Relaxed structures: YSc4In2N7

The amount of Lu in YSc4In2N7 was varied, by putting it in place of one Sc atom (site 1 of 2) in cells of 42, 28 and 14 atoms. In each cell the atoms and the lattice relaxed.

YSc4In2N7 (C2/m), relaxed in N12 (VASP):
{"group": "C2/m", "cell": {"a": 10.569, "b": 3.236, "c": 9.763, "beta": 95.84}, "sites": [["In", "4i", 0.2147, 0.5, 0.8484], ["N", "2d", 0, 0.5, 0.5], ["N", "4i", 0.064, 0, 0.7723], ["N", "4i", 0.1447, 0.5, 0.0809], ["N", "4i", 0.2127, 0, 0.3676], ["Sc", "4i", 0.071, 0.5, 0.2953], ["Sc", "4i", 0.1438, 0, 0.5693], ["Y", "2a", 0, 0, 0]]}

YSc4In2N7 (C2/m), relaxed in r2SCAN+SOC (our DFT code):
{"group": "C2/m", "cell": {"a": 10.683, "b": 3.265, "c": 9.851, "beta": 95.87}, "sites": [["In", "4i", 0.2149, 0.5, 0.8487], ["N", "2d", 0, 0.5, 0.5], ["N", "4i", 0.0655, 0, 0.7732], ["N", "4i", 0.1456, 0.5, 0.0805], ["N", "4i", 0.2126, 0, 0.3666], ["Sc", "4i", 0.071, 0.5, 0.2946], ["Sc", "4i", 0.1437, 0, 0.5693], ["Y", "2a", 0, 0, 0]]}

Lu substituting for Sc (site 1 of 2) in YSc4In2N7 (C2/m), 8.33% Lu, relaxed in HSE06 (our DFT code):
42
Lattice="5.3431 -4.8992 -0.0087 -5.3431 -4.8992 0.0087 0.9872 0 -9.7973" pbc="T T T"
N 2.494 -4.899 -9.07
N 2.457 -8.166 -9.017
N 2.457 -1.633 -9.017
In 3.894 -6.543 -8.329
In -1.472 -4.899 -8.323
In 3.894 -3.255 -8.329
N 0.031 -6.568 -7.598
N 5.406 -4.899 -7.581
N 0.031 -3.23 -7.598
Sc 1.455 -8.183 -6.913
Lu 1.469 -4.899 -6.931
Sc 1.455 -1.615 -6.913
N 2.92 -6.565 -6.194
N -2.45 -4.899 -6.203
N 2.92 -3.233 -6.194
Sc -0.987 -6.541 -5.567
Sc 4.389 -4.899 -5.568
Sc -0.987 -3.257 -5.567
N 0.495 -8.171 -4.894
N 0.477 -4.899 -4.856
N 0.495 -1.627 -4.894
Sc 1.96 -6.54 -4.203
Sc -3.383 -4.899 -4.204
Sc 1.96 -3.258 -4.203
N -1.915 -6.531 -3.579
N 3.434 -4.899 -3.591
N -1.915 -3.267 -3.579
Sc -0.47 -8.169 -2.878
Sc -0.469 -4.899 -2.887
Sc -0.47 -1.63 -2.878
N 0.926 -6.539 -2.221
N -4.416 -4.899 -2.21
N 0.926 -3.26 -2.221
In -2.895 -6.53 -1.474
In 2.449 -4.899 -1.478
In -2.895 -3.268 -1.474
N -1.469 -8.164 -0.796
N -1.479 -4.899 -0.777
N -1.469 -1.634 -0.796
Y -0.001 -6.541 -0.021
Y 5.34 -4.899 -0.011
Y -0.001 -3.258 -0.021

Lu substituting for Sc (site 1 of 2) in YSc4In2N7 (C2/m), 8.33% Lu, relaxed in PBEsol (our DFT code):
42
Lattice="5.3158 -4.889 -0.0093 -5.3158 -4.889 0.0093 0.9833 0 -9.7797" pbc="T T T"
N 2.439 -8.148 -8.995
N 2.47 -4.889 -9.044
N 2.439 -1.63 -8.995
In 3.879 -6.528 -8.306
In -1.458 -4.889 -8.298
In 3.879 -3.25 -8.306
N 0.05 -6.552 -7.573
N 5.393 -4.889 -7.561
N 0.05 -3.226 -7.573
Sc 1.45 -8.164 -6.897
Lu 1.465 -4.889 -6.915
Sc 1.45 -1.614 -6.897
N 2.903 -6.546 -6.174
N -2.436 -4.889 -6.18
N 2.903 -3.232 -6.174
Sc -0.977 -6.526 -5.552
Sc 4.367 -4.889 -5.555
Sc -0.977 -3.252 -5.552
N 0.493 -8.154 -4.885
N 0.477 -4.889 -4.854
N 0.493 -1.624 -4.885
Sc 1.951 -6.526 -4.202
Sc -3.365 -4.889 -4.201
Sc 1.951 -3.252 -4.202
N -1.904 -6.518 -3.583
N 3.417 -4.889 -3.596
N -1.904 -3.26 -3.583
Sc -0.467 -8.151 -2.877
Sc -0.467 -4.889 -2.885
Sc -0.467 -1.627 -2.877
N 0.905 -6.524 -2.226
N -4.41 -4.889 -2.214
N 0.905 -3.254 -2.226
In -2.885 -6.517 -1.478
In 2.431 -4.889 -1.486
In -2.885 -3.261 -1.478
N -1.456 -8.148 -0.799
N -1.465 -4.889 -0.781
N -1.456 -1.63 -0.799
Y -0.002 -6.527 -0.02
Y 5.312 -4.889 -0.011
Y -0.002 -3.251 -0.02

Lu substituting for Sc (site 1 of 2) in YSc4In2N7 (C2/m), 8.33% Lu, relaxed in r2SCAN (our DFT code):
42
Lattice="5.3547 -4.9121 -0.0095 -5.3547 -4.9121 0.0095 0.9907 0 -9.8273" pbc="T T T"
N 2.496 -4.912 -9.089
N 2.464 -8.187 -9.041
N 2.464 -1.637 -9.041
In 3.904 -6.559 -8.351
In 3.904 -3.265 -8.351
In -1.473 -4.912 -8.344
N 0.038 -6.581 -7.615
N 5.42 -4.912 -7.603
N 0.038 -3.243 -7.615
Sc 1.458 -8.203 -6.932
Lu 1.472 -4.912 -6.949
Sc 1.458 -1.621 -6.932
N 2.924 -6.577 -6.213
N -2.455 -4.912 -6.219
N 2.924 -3.247 -6.213
Sc -0.988 -6.558 -5.582
Sc 4.397 -4.912 -5.585
Sc -0.988 -3.266 -5.582
N 0.497 -8.192 -4.909
N 0.481 -4.912 -4.877
N 0.497 -1.632 -4.909
Sc 1.966 -6.557 -4.22
Sc -3.389 -4.912 -4.219
Sc 1.966 -3.267 -4.22
N -1.917 -6.549 -3.592
N 3.442 -4.912 -3.605
N -1.917 -3.275 -3.592
Sc -0.469 -8.19 -2.89
Sc -0.468 -4.912 -2.899
Sc -0.469 -1.634 -2.89
N 0.927 -6.555 -2.231
N -4.428 -4.912 -2.219
N 0.927 -3.269 -2.231
In -2.902 -6.547 -1.481
In 2.453 -4.912 -1.486
In -2.902 -3.277 -1.481
N -1.473 -8.186 -0.799
N -1.482 -4.912 -0.782
N -1.473 -1.638 -0.799
Y -0.001 -6.557 -0.02
Y 5.352 -4.912 -0.011
Y -0.001 -3.267 -0.02

Lu substituting for Sc (site 1 of 2) in YSc4In2N7 (C2/m), 8.33% Lu, relaxed in N12 (VASP):
42
Lattice="5.2993 -4.8701 -0.008 -5.2993 -4.8701 0.008 0.9779 0 -9.7417" pbc="T T T"
N 2.424 -8.116 -8.96
N 2.464 -4.87 -9.017
N 2.424 -1.624 -8.96
In 3.865 -6.505 -8.276
In -1.459 -4.87 -8.27
In 3.865 -3.235 -8.276
N 0.046 -6.532 -7.544
N 5.378 -4.87 -7.526
N 0.046 -3.208 -7.544
Sc 1.441 -8.135 -6.865
Lu 1.461 -4.87 -6.888
Sc 1.441 -1.605 -6.865
N -2.431 -4.87 -6.155
N 2.896 -6.528 -6.145
N 2.896 -3.212 -6.145
Sc -0.98 -6.502 -5.532
Sc 4.355 -4.87 -5.531
Sc -0.98 -3.238 -5.532
N 0.49 -8.123 -4.866
N 0.49 -1.617 -4.866
N 0.472 -4.87 -4.827
Sc 1.945 -6.502 -4.18
Sc -3.354 -4.87 -4.182
Sc 1.945 -3.238 -4.18
N -1.9 -6.493 -3.57
N 3.406 -4.87 -3.583
N -1.9 -3.247 -3.57
Sc -0.464 -8.12 -2.87
Sc -0.465 -4.87 -2.881
Sc -0.464 -1.62 -2.87
N 0.899 -6.499 -2.22
N -4.399 -4.87 -2.21
N 0.899 -3.241 -2.22
In -2.875 -6.491 -1.47
In 2.426 -4.87 -1.477
In -2.875 -3.249 -1.47
N -1.447 -8.116 -0.798
N -1.46 -4.87 -0.776
N -1.447 -1.624 -0.798
Y -0.003 -6.502 -0.023
Y 5.296 -4.87 -0.01
Y -0.003 -3.238 -0.023

Lu substituting for Sc (site 1 of 2) in YSc4In2N7 (C2/m), 8.33% Lu, relaxed in r2SCAN+SOC (our DFT code):
42
Lattice="5.354 -4.9115 -0.0094 -5.354 -4.9115 0.0094 0.9903 0 -9.8255" pbc="T T T"
N 2.495 -4.912 -9.086
N 2.464 -8.186 -9.04
N 2.464 -1.637 -9.04
In 3.903 -6.558 -8.35
In -1.472 -4.912 -8.343
In 3.903 -3.265 -8.35
N 0.039 -6.58 -7.614
N 5.419 -4.912 -7.602
N 0.039 -3.243 -7.614
Sc 1.458 -8.202 -6.931
Lu 1.471 -4.912 -6.947
Sc 1.458 -1.621 -6.931
N 2.923 -6.576 -6.212
N -2.454 -4.912 -6.218
N 2.923 -3.247 -6.212
Sc -0.987 -6.557 -5.582
Sc 4.396 -4.912 -5.584
Sc -0.987 -3.266 -5.582
N 0.496 -8.191 -4.908
N 0.481 -4.912 -4.877
N 0.496 -1.632 -4.908
Sc 1.965 -6.556 -4.219
Sc -3.389 -4.912 -4.219
Sc 1.965 -3.267 -4.219
N -1.917 -6.548 -3.592
N 3.442 -4.912 -3.604
N -1.917 -3.275 -3.592
Sc -0.469 -8.189 -2.889
Sc -0.468 -4.912 -2.898
Sc -0.469 -1.634 -2.889
N 0.926 -6.554 -2.23
N -4.427 -4.912 -2.219
N 0.926 -3.269 -2.23
In -2.901 -6.547 -1.48
In 2.453 -4.912 -1.486
In -2.901 -3.276 -1.48
N -1.473 -8.185 -0.799
N -1.482 -4.912 -0.782
N -1.473 -1.638 -0.799
Y -0.001 -6.556 -0.019
Y 5.351 -4.912 -0.011
Y -0.001 -3.267 -0.019

Lu substituting for Sc (site 1 of 2) in YSc4In2N7 (C2/m), 12.5% Lu, relaxed in HSE06 (our DFT code):
28
Lattice="5.3495 1.6351 -0.0085 -0.0007 6.5424 -0.0007 -0.9873 -3.2722 9.8113" pbc="T T T"
N 1.497 4.907 0.726
N 1.476 1.637 0.779
In 2.91 3.262 1.469
In 2.901 6.552 1.462
N 4.397 1.668 2.194
N 4.387 4.873 2.198
Sc 0.468 1.635 2.892
Lu 0.482 4.906 2.868
N 1.936 0.032 3.605
N 1.93 3.238 3.612
Sc 3.37 1.64 4.23
Sc 3.395 4.899 4.244
N 4.84 -0.006 4.94
N -0.493 1.639 4.914
Sc 0.972 0.007 5.605
Sc 0.975 3.263 5.608
N 2.444 1.638 6.225
N 2.445 4.903 6.215
Sc 3.891 0 6.916
Sc 3.892 3.268 6.921
N -0.062 0 7.585
N -0.06 3.27 7.589
In 1.467 -1.637 8.322
In 1.462 1.634 8.337
N 2.889 -0.004 9.004
N 2.891 3.273 9.014
Y 4.362 -1.628 9.779
Y 4.359 1.626 9.782

Lu substituting for Sc (site 1 of 2) in YSc4In2N7 (C2/m), 12.5% Lu, relaxed in PBEsol (our DFT code):
28
Lattice="5.3212 1.6315 -0.0091 -0.0005 6.5277 -0.0007 -0.9832 -3.2648 9.7931" pbc="T T T"
N 1.478 4.896 0.735
N 1.461 1.633 0.783
In 2.897 3.255 1.475
In 2.89 6.537 1.469
N 4.391 1.662 2.201
N 4.382 4.865 2.203
Sc 0.466 1.632 2.89
Lu 0.483 4.895 2.867
N 1.923 0.027 3.608
N 1.917 3.235 3.614
Sc 3.356 1.636 4.226
Sc 3.379 4.889 4.239
N 4.816 -0.005 4.924
N -0.49 1.635 4.905
Sc 0.967 0.006 5.587
Sc 0.971 3.257 5.59
N 2.431 1.634 6.201
N 2.432 4.892 6.193
Sc 3.87 0 6.899
Sc 3.871 3.261 6.903
N -0.078 0 7.563
N -0.077 3.262 7.566
In 1.452 -1.633 8.299
In 1.448 1.631 8.311
N 2.878 -0.003 8.983
N 2.88 3.265 8.991
Y 4.336 -1.625 9.762
Y 4.333 1.622 9.765

Lu substituting for Sc (site 1 of 2) in YSc4In2N7 (C2/m), 12.5% Lu, relaxed in r2SCAN (our DFT code):
28
Lattice="5.3604 1.6392 -0.0093 -0.0006 6.5586 -0.0007 -0.9908 -3.2802 9.8402" pbc="T T T"
N 1.496 4.919 0.738
N 1.479 1.64 0.784
In 2.916 3.271 1.477
In 2.907 6.568 1.47
N 4.411 1.668 2.205
N 4.402 4.889 2.208
Sc 0.467 1.639 2.902
Lu 0.482 4.918 2.881
N 1.936 0.027 3.617
N 1.93 3.251 3.623
Sc 3.376 1.644 4.242
Sc 3.401 4.912 4.256
N 4.851 -0.005 4.948
N -0.494 1.643 4.928
Sc 0.974 0.006 5.617
Sc 0.978 3.272 5.62
N 2.449 1.641 6.239
N 2.451 4.915 6.23
Sc 3.9 0.001 6.932
Sc 3.901 3.276 6.937
N -0.065 0 7.605
N -0.063 3.278 7.608
In 1.467 -1.64 8.343
In 1.463 1.638 8.357
N 2.893 -0.003 9.029
N 2.895 3.28 9.037
Y 4.369 -1.633 9.809
Y 4.366 1.63 9.812

Lu substituting for Sc (site 1 of 2) in YSc4In2N7 (C2/m), 12.5% Lu, relaxed in N12 (VASP):
28
Lattice="5.3052 1.6254 -0.0074 -0.0009 6.5044 -0.0005 -0.9773 -3.2528 9.7566" pbc="T T T"
N 1.474 4.88 0.725
N 1.455 1.629 0.779
In 2.889 3.244 1.466
In 2.882 6.517 1.46
N 4.378 1.663 2.194
N 4.368 4.844 2.197
Sc 0.464 1.629 2.886
Lu 0.486 4.881 2.857
N 1.921 0.035 3.599
N 1.916 3.218 3.606
Sc 3.342 1.631 4.21
Sc 3.372 4.871 4.227
N 4.799 -0.008 4.915
N -0.488 1.63 4.888
Sc 0.966 0.005 5.573
Sc 0.97 3.243 5.576
N 2.423 1.626 6.179
N 2.424 4.873 6.169
Sc 3.86 -0.003 6.869
Sc 3.862 3.245 6.875
N -0.08 0 7.531
N -0.079 3.249 7.536
In 1.452 -1.628 8.271
In 1.449 1.625 8.285
N 2.875 -0.004 8.949
N 2.878 3.253 8.957
Y 4.326 -1.617 9.723
Y 4.324 1.616 9.728

Lu substituting for Sc (site 1 of 2) in YSc4In2N7 (C2/m), 12.5% Lu, relaxed in r2SCAN+SOC (our DFT code):
28
Lattice="5.3596 1.639 -0.0091 -0.0005 6.5576 -0.0006 -0.9904 -3.2797 9.838" pbc="T T T"
N 1.496 4.918 0.739
N 1.479 1.64 0.784
In 2.915 3.27 1.476
In 2.907 6.566 1.469
N 4.411 1.667 2.205
N 4.403 4.889 2.208
Sc 0.467 1.639 2.901
Lu 0.482 4.918 2.88
N 1.935 0.027 3.615
N 1.93 3.251 3.621
Sc 3.376 1.644 4.241
Sc 3.4 4.911 4.254
N 4.85 -0.005 4.946
N -0.494 1.642 4.927
Sc 0.974 0.006 5.615
Sc 0.978 3.272 5.618
N 2.449 1.641 6.238
N 2.45 4.915 6.229
Sc 3.899 0.001 6.931
Sc 3.9 3.276 6.936
N -0.065 0 7.604
N -0.063 3.277 7.607
In 1.467 -1.64 8.342
In 1.463 1.638 8.356
N 2.892 -0.003 9.028
N 2.894 3.28 9.036
Y 4.368 -1.633 9.807
Y 4.366 1.63 9.81

Lu substituting for Sc (site 1 of 2) in YSc4In2N7 (C2/m), 25% Lu, relaxed in HSE06 (our DFT code):
14
Lattice="0 -3.2856 0 -5.3707 1.6428 0.0063 0.9878 0 -9.8517" pbc="T T T"
N -2.883 0 -9.119
In -1.457 -1.643 -8.385
N -0.001 0 -7.66
Lu -3.9 0 -6.961
N -2.417 -1.643 -6.2
Sc -0.993 0 -5.568
N 0.48 -1.643 -4.874
Sc -3.406 -1.643 -4.194
N -1.93 0 -3.589
Sc -0.474 -1.643 -2.894
N -4.441 -1.643 -2.227
In -2.907 0 -1.476
N -1.472 -1.643 -0.805
Y -0.003 0 -0.045

Lu substituting for Sc (site 1 of 2) in YSc4In2N7 (C2/m), 25% Lu, relaxed in PBEsol (our DFT code):
14
Lattice="0 -3.2771 0 -5.3397 1.6386 0.0067 0.9827 0 -9.8287" pbc="T T T"
N -2.877 0 -9.086
In -1.446 -1.639 -8.355
N 0.019 0 -7.628
Lu -3.874 0 -6.94
N -2.409 -1.639 -6.178
Sc -0.98 0 -5.553
N 0.48 -1.639 -4.87
Sc -3.383 -1.639 -4.194
N -1.916 0 -3.592
Sc -0.47 -1.639 -2.891
N -4.432 -1.639 -2.23
In -2.897 0 -1.482
N -1.46 -1.639 -0.807
Y -0.005 0 -0.041

Lu substituting for Sc (site 1 of 2) in YSc4In2N7 (C2/m), 25% Lu, relaxed in r2SCAN (our DFT code):
14
Lattice="0 -3.2924 0 -5.3792 1.6462 0.0072 0.9909 0 -9.8758" pbc="T T T"
N -2.89 0 -9.131
In -1.459 -1.646 -8.4
N 0.01 0 -7.67
Lu -3.906 0 -6.973
N -2.427 -1.646 -6.217
Sc -0.992 0 -5.583
N 0.484 -1.646 -4.893
Sc -3.409 -1.646 -4.21
N -1.93 0 -3.602
Sc -0.472 -1.646 -2.905
N -4.45 -1.646 -2.234
In -2.913 0 -1.483
N -1.476 -1.646 -0.808
Y -0.003 0 -0.041

Lu substituting for Sc (site 1 of 2) in YSc4In2N7 (C2/m), 25% Lu, relaxed in N12 (VASP):
14
Lattice="0 -3.2672 0 -5.3262 1.6336 0.005 0.9773 0 -9.8003" pbc="T T T"
N -2.875 0 -9.07
In -1.445 -1.634 -8.336
N 0.009 0 -7.611
Lu -3.865 0 -6.922
N -2.398 -1.634 -6.152
Sc -0.983 0 -5.532
N 0.475 -1.634 -4.847
Sc -3.375 -1.634 -4.174
N -1.914 0 -3.582
Sc -0.467 -1.634 -2.887
N -4.424 -1.634 -2.228
In -2.886 0 -1.475
N -1.451 -1.634 -0.808
Y -0.006 0 -0.048

Lu substituting for Sc (site 1 of 2) in YSc4In2N7 (C2/m), 25% Lu, relaxed in r2SCAN+SOC (our DFT code):
14
Lattice="0 -3.2917 0 -5.3781 1.6458 0.0071 0.9905 0 -9.873" pbc="T T T"
N -2.889 0 -9.127
In -1.458 -1.646 -8.398
N 0.011 0 -7.667
Lu -3.905 0 -6.972
N -2.428 -1.646 -6.216
Sc -0.992 0 -5.583
N 0.484 -1.646 -4.892
Sc -3.408 -1.646 -4.21
N -1.93 0 -3.601
Sc -0.472 -1.646 -2.904
N -4.449 -1.646 -2.233
In -2.913 0 -1.483
N -1.476 -1.646 -0.806
Y -0.003 0 -0.04
